Relaxed structures: WMoSe4

In a sheet of WMoSe4, a fraction x of the Mo atoms was replaced by Zr. Every composition used one cell of 12 atoms with 2 of these sites, and the atoms and the in-plane lattice relaxed.

A sheet of W2ZrMoSe8, relaxed in PBEsol:
12
Lattice="-6.7271 0 0 3.3636 -5.8472 0 0 0 16.3583" pbc="T T F"
Se -1.682 -4.788 6.531
Se -3.316 -1.978 6.471
Se -0.047 -1.978 6.471
Se 1.682 -4.909 6.583
W -3.374 -3.831 8.179
W 0.01 -3.831 8.179
Mo -1.682 -1.069 8.179
Zr -5.045 -1.002 8.179
Se 1.682 -4.909 9.775
Se -1.682 -4.788 9.828
Se -3.316 -1.978 9.887
Se -0.047 -1.978 9.887

A sheet of WZrSe4, relaxed in PBEsol:
12
Lattice="-6.8409 0 0 3.4204 -6.0238 0 0 0 16.3814" pbc="T T F"
Se -3.42 -2.081 6.447
Se 0 -2.081 6.447
Se -1.71 -4.933 6.575
Se 1.71 -4.933 6.575
W -3.42 -3.952 8.191
W 0 -3.952 8.191
Zr -5.131 -1.1 8.191
Zr -1.71 -1.1 8.191
Se -1.71 -4.933 9.806
Se 1.71 -4.933 9.806
Se -3.42 -2.081 9.935
Se 0 -2.081 9.935
